Relaxed structures: ZrSb

In ZrSb, every Zr atom was replaced by Sc, Ti or Nb. Each began in the structure of ZrSb, and the atoms and the lattice relaxed within its symmetry.

ZrSb (P213), relaxed in PBEsol (our DFT code):
{"group": "P2_13", "cell": {"a": 5.611}, "sites": [["Sb", "4a", 0.0934, 0.5934, 0.9066], ["Zr", "4a", 0.1063, 0.1063, 0.1063]]}

ZrSb (P213), relaxed in r2SCAN (VASP):
{"group": "P2_13", "cell": {"a": 5.674}, "sites": [["Sb", "4a", 0.0927, 0.5927, 0.9073], ["Zr", "4a", 0.1064, 0.1064, 0.1064]]}

ZrSb (P213), relaxed in TM (VASP):
{"group": "P2_13", "cell": {"a": 5.619}, "sites": [["Sb", "4a", 0.0938, 0.5938, 0.9062], ["Zr", "4a", 0.106, 0.106, 0.106]]}

ZrSb (P213), relaxed in HSE03 (our DFT code):
{"group": "P2_13", "cell": {"a": 5.647}, "sites": [["Sb", "4a", 0.093, 0.593, 0.907], ["Zr", "4a", 0.1063, 0.1063, 0.1063]]}

ZrSb (P213), relaxed in HSE06 (our DFT code):
{"group": "P2_13", "cell": {"a": 5.641}, "sites": [["Sb", "4a", 0.093, 0.593, 0.907], ["Zr", "4a", 0.1063, 0.1063, 0.1063]]}

ScSb (P213), relaxed in PBEsol (our DFT code):
{"group": "P2_13", "cell": {"a": 5.668}, "sites": [["Sb", "4a", 0.0869, 0.5869, 0.9131], ["Sc", "4a", 0.1042, 0.1042, 0.1042]]}

ScSb (P213), relaxed in TM (VASP):
{"group": "P2_13", "cell": {"a": 5.678}, "sites": [["Sb", "4a", 0.0877, 0.5877, 0.9123], ["Sc", "4a", 0.1034, 0.1034, 0.1034]]}

TiSb (P213), relaxed in PBEsol (our DFT code):
{"group": "P2_13", "cell": {"a": 5.341}, "sites": [["Sb", "4a", 0.0928, 0.5928, 0.9072], ["Ti", "4a", 0.1084, 0.1084, 0.1084]]}

TiSb (P213), relaxed in TM (VASP):
{"group": "P2_13", "cell": {"a": 5.343}, "sites": [["Sb", "4a", 0.0934, 0.5934, 0.9066], ["Ti", "4a", 0.1079, 0.1079, 0.1079]]}

TiSb (P213), relaxed in HSE06 (our DFT code):
{"group": "P2_13", "cell": {"a": 5.357}, "sites": [["Sb", "4a", 0.0924, 0.5924, 0.9076], ["Ti", "4a", 0.1094, 0.1094, 0.1094]]}

NbSb (P213), relaxed in PBEsol (our DFT code):
{"group": "P2_13", "cell": {"a": 5.391}, "sites": [["Nb", "4a", 0.1103, 0.1103, 0.1103], ["Sb", "4a", 0.0947, 0.5947, 0.9053]]}

NbSb (P213), relaxed in TM (VASP):
{"group": "P2_13", "cell": {"a": 5.389}, "sites": [["Nb", "4a", 0.1097, 0.1097, 0.1097], ["Sb", "4a", 0.0952, 0.5952, 0.9048]]}

NbSb (P213), relaxed in HSE03 (our DFT code):
{"group": "P2_13", "cell": {"a": 5.408}, "sites": [["Nb", "4a", 0.1113, 0.1113, 0.1113], ["Sb", "4a", 0.0949, 0.5949, 0.9051]]}

NbSb (P213), relaxed in HSE06 (our DFT code):
{"group": "P2_13", "cell": {"a": 5.402}, "sites": [["Nb", "4a", 0.1114, 0.1114, 0.1114], ["Sb", "4a", 0.095, 0.595, 0.905]]}

TiSb (P213), held on the lattice of ZrSb, relaxed in PBEsol (our DFT code):
{"group": "P2_13", "cell": {"a": 5.611}, "sites": [["Sb", "4a", 0.0909, 0.5909, 0.9091], ["Ti", "4a", 0.1105, 0.1105, 0.1105]]}

TiSb (P213), held on the lattice of ZrSb, relaxed in r2SCAN (VASP):
{"group": "P2_13", "cell": {"a": 5.674}, "sites": [["Sb", "4a", 0.0892, 0.5892, 0.9108], ["Ti", "4a", 0.1115, 0.1115, 0.1115]]}

TiSb (P213), held on the lattice of ZrSb, relaxed in TM (VASP):
{"group": "P2_13", "cell": {"a": 5.619}, "sites": [["Sb", "4a", 0.0916, 0.5916, 0.9084], ["Ti", "4a", 0.1093, 0.1093, 0.1093]]}

TiSb (P213), held on the lattice of ZrSb, relaxed in HSE06 (our DFT code):
{"group": "P2_13", "cell": {"a": 5.641}, "sites": [["Sb", "4a", 0.0894, 0.5894, 0.9106], ["Ti", "4a", 0.1126, 0.1126, 0.1126]]}
